Relaxed structures: Cs2Pd3S4

Films of Cs2Pd3S4 with (110) faces were cut to different thicknesses. Each has the bulk's composition, and bare surfaces. The in-plane lattice was held at the bulk's, and all atoms relaxed.

Cs2Pd3S4 (Fmmm), relaxed in r2SCAN:
{"group": "Fmmm", "cell": {"a": 6.328, "b": 10.712, "c": 14.35}, "sites": [["Cs", "8i", 0, 0, 0.3391], ["Pd", "4a", 0, 0, 0], ["Pd", "8e", 0.25, 0.25, 0], ["S", "16m", 0, 0.1681, 0.1059]]}

The (110) surface of Cs2Pd3S4 (Fmmm), 5.4 Å film, relaxed in r2SCAN:
18
Lattice="14.3569 0 0 0 6.221 0 0 0 17.512" pbc="T T F"
Pd 0 3.966 5.883
Cs 3.956 0.857 6.977
Cs 10.401 0.857 6.977
S 1.483 3.967 7.551
S 12.874 3.967 7.551
S 5.634 3.967 8.12
S 8.723 3.967 8.12
Pd 0 2.408 8.588
Pd 0 5.527 8.588
Pd 7.178 2.416 8.924
Pd 7.178 5.518 8.924
S 1.545 0.857 9.392
S 12.812 0.857 9.392
S 5.696 0.857 9.961
S 8.661 0.857 9.961
Cs 3.223 3.967 10.535
Cs 11.134 3.967 10.535
Pd 7.178 0.858 11.629

The (110) surface of Cs2Pd3S4 (Fmmm), 5.4 Å film, relaxed in PBEsol:
18
Lattice="14.0444 0 0 0 6.1622 0 0 0 17.512" pbc="T T F"
Pd 0 3.93 5.901
Cs 3.864 0.848 6.997
Cs 10.18 0.848 6.997
S 1.463 3.929 7.572
S 12.582 3.929 7.572
S 5.496 3.931 8.11
S 8.548 3.931 8.11
Pd 0 2.39 8.595
Pd 0 5.467 8.595
Pd 7.022 2.388 8.917
Pd 7.022 5.473 8.917
S 1.526 0.848 9.402
S 12.518 0.848 9.402
S 5.559 0.85 9.94
S 8.485 0.85 9.94
Cs 3.158 3.93 10.516
Cs 10.886 3.93 10.516
Pd 7.022 0.848 11.611

The (110) surface of Cs2Pd3S4 (Fmmm), 8.1 Å film, relaxed in r2SCAN (doubtful: the cells may differ in a second way, such as a distortion that only some of them made, so their differences needn't come from the stated change):
27
Lattice="14.3569 0 0 0 6.221 0 0 0 20.2098" pbc="T T F"
S 5.637 3.178 6.694
S 8.72 3.178 6.694
Cs 2.638 1.489 7.338
Cs 11.719 1.489 7.338
Pd 7.178 1.565 7.323
Pd 7.178 4.781 7.342
Pd 0 4.708 7.591
S 5.646 0.064 8.31
S 8.711 0.064 8.31
S 1.591 4.769 9.228
S 12.766 4.769 9.228
Pd 0 0.105 10.105
Pd 7.178 0.105 10.105
Pd 0 3.216 10.105
Cs 4.941 3.216 10.105
Cs 9.416 3.216 10.105
S 1.591 1.663 10.982
S 12.766 1.663 10.982
S 5.646 0.147 11.899
S 8.711 0.147 11.899
Pd 0 1.724 12.618
Pd 7.178 1.651 12.868
Cs 2.638 4.943 12.872
Pd 7.178 4.867 12.887
Cs 11.719 4.943 12.872
S 5.637 3.254 13.516
S 8.72 3.254 13.516

The (110) surface of Cs2Pd3S4 (Fmmm), 8.1 Å film, relaxed in PBEsol (doubtful: the cells may differ in a second way, such as a distortion that only some of them made, so their differences needn't come from the stated change):
27
Lattice="14.0444 0 0 0 6.1622 0 0 0 20.2098" pbc="T T F"
S 5.497 3.14 6.741
S 8.548 3.14 6.741
Cs 2.54 1.495 7.384
Pd 7.022 1.537 7.365
Cs 11.505 1.495 7.384
Pd 7.022 4.734 7.386
Pd 0 4.677 7.615
S 5.497 0.057 8.331
S 8.548 0.057 8.331
S 1.577 4.725 9.24
S 12.468 4.725 9.24
Pd 0 0.104 10.105
Pd 7.022 0.104 10.105
Pd 0 3.186 10.105
Cs 4.839 3.186 10.105
Cs 9.206 3.186 10.105
S 1.577 1.646 10.97
S 12.468 1.646 10.97
S 5.497 0.152 11.879
S 8.548 0.152 11.879
Pd 0 1.695 12.595
Pd 7.022 1.637 12.824
Pd 7.022 4.834 12.845
Cs 2.54 4.876 12.825
Cs 11.505 4.876 12.825
S 5.497 3.231 13.469
S 8.548 3.231 13.469

The (110) surface of Cs2Pd3S4 (Fmmm), 10.8 Å film, relaxed in r2SCAN (doubtful: the cells may differ in a second way, such as a distortion that only some of them made, so their differences needn't come from the stated change):
36
Lattice="14.3569 0 0 0 6.221 0 0 0 22.9076" pbc="T T F"
S 5.652 3.265 6.99
S 8.705 3.265 6.99
Pd 0 4.623 7.129
Cs 2.792 1.408 7.205
Cs 11.565 1.408 7.205
Pd 7.178 1.64 7.631
Pd 7.178 4.873 7.653
S 5.662 0.143 8.686
S 8.695 0.143 8.686
S 1.566 4.659 8.789
S 12.791 4.659 8.789
Pd 0 0.001 9.691
Pd 0 3.12 9.698
Cs 4.934 3.237 10.361
Cs 9.423 3.237 10.361
Pd 7.178 0.194 10.482
S 1.521 1.568 10.601
S 12.836 1.568 10.601
S 5.658 0.251 12.307
S 8.699 0.251 12.307
Pd 0 1.625 12.426
Cs 2.245 4.802 12.547
Cs 12.112 4.802 12.547
Pd 7.178 1.818 13.217
Pd 7.178 4.92 13.209
S 5.612 3.381 14.118
S 8.744 3.381 14.118
S 1.517 1.676 14.222
S 12.84 1.676 14.222
Pd 0 0.179 15.276
Pd 0 3.167 15.254
Cs 4.386 0.411 15.703
Cs 9.971 0.411 15.703
Pd 7.178 3.417 15.779
S 1.526 4.775 15.917
S 12.831 4.775 15.917

The (110) surface of Cs2Pd3S4 (Fmmm), 10.8 Å film, relaxed in PBEsol (doubtful: the cells may differ in a second way, such as a distortion that only some of them made, so their differences needn't come from the stated change):
36
Lattice="14.0444 0 0 0 6.1622 0 0 0 22.9076" pbc="T T F"
S 5.516 3.212 7.044
S 8.528 3.212 7.044
Pd 0 4.606 7.184
Cs 2.684 1.425 7.257
Cs 11.36 1.425 7.257
Pd 7.022 1.586 7.662
Pd 7.022 4.82 7.689
S 5.513 0.123 8.706
S 8.531 0.123 8.706
S 1.556 4.639 8.827
S 12.489 4.639 8.827
Pd 0 0.02 9.716
Pd 0 3.116 9.724
Cs 4.833 3.185 10.381
Cs 9.211 3.185 10.381
Pd 7.022 0.17 10.488
S 1.508 1.574 10.618
S 12.537 1.574 10.618
S 5.515 0.227 12.29
S 8.53 0.227 12.29
Pd 0 1.631 12.419
Cs 2.189 4.779 12.526
Cs 11.855 4.779 12.526
Pd 7.022 1.782 13.191
Pd 7.022 4.848 13.183
S 5.466 3.325 14.081
S 8.578 3.325 14.081
S 1.509 1.679 14.201
S 12.535 1.679 14.201
Pd 0 0.215 15.246
Pd 0 3.144 15.218
Cs 4.338 0.377 15.651
Cs 9.706 0.377 15.651
Pd 7.022 3.358 15.724
S 1.506 4.752 15.864
S 12.539 4.752 15.864
